Monoclinic Ag8SbP2 from first principles

Ag8SbP2 was built from Pd8SbP2 (C2/m) by replacing Pd by Ag.

How was it computed?
Our DFT code relaxed the cell in r2SCAN, with our DFT code's soft PAW datasets, plane waves to 500 eV, Gaussian smearing of 0.1 eV. A copy was also relaxed with PBEsol (our DFT code), the machine-learned potential PET-OMat-S and optPBE-vdW (VASP).

Computing times, on virtual CPUs of a shared AMD EPYC server
Method | k-points | One run
r2SCAN (our DFT code) | 6×6×8 | 75 s on 2 CPUs
PBEsol (our DFT code) | 6×6×8 | 98 s on 1 CPU
optPBE-vdW (VASP) | 6×6×8 | not given
r2SCAN (our DFT code, second run) | 6×6×8 | 50 s on 2 CPUs
HSE06 (our DFT code) | 6×6×8 | 71 s on 12 CPUs
PET-OMat-S | n/a | under 1 s on 1 CPU
One run is the wall time to compute the 11-atom cell from scratch, at fixed geometry with those k-points, plus any analysis of its bands, orbitals and charges, which differs between methods.

The formation energy's elemental references include orthorhombic P. optPBE-vdW is a nonlocal van der Waals functional whose exchange was fitted to molecular dimers. The density of states is a broadened average over interpolated bands, and can be 20% or more from the value at the Fermi level itself.

Where are the atoms?
The crystal is monoclinic (C2/m). Its primitive cell in POSCAR format:
Ag8SbP2
1.0
0.7641 -5.667 3.8865
0.7641 5.667 3.8865
-4.6616 0 0.3053
P Ag Sb
2 8 1
Direct
0.6657 0.3343 0.5
0.3343 0.6657 0.5
0.7361 0.2639 0
0.2639 0.7361 0
0.3527 0.3527 0.1479
0.6473 0.6473 0.8521
0.0561 0.316 0.5891
0.9439 0.684 0.4109
0.684 0.9439 0.4109
0.316 0.0561 0.5891
0 0 0

What does the calculation predict?
Property | r2SCAN | PBEsol | PET-OMat-S | optPBE-vdW
Formation energy (eV/atom) | 0.117 | 0.114 | 0.107 | 0.139
Volume per atom (Å³) | 18.91 | 18.04 | 19.19 | 19.62
Bulk modulus (GPa) | n/a | n/a | 71 | n/a
Density of states within 0.4 eV of E_F (states/eV per atom) | 0.21 | 0.24 | n/a | 0.25
Highest phonon at Γ (cm⁻¹) | n/a | 309 | 287 | n/a

It has no band gap in r2SCAN, and the states at the Fermi level are mainly P p, Sb p and Ag d. It has none in HSE06 either.

What is known of its stability?
At 0 K, PBEsol finds almost no stiffness against one strain. In r2SCAN it is unstable against its elements.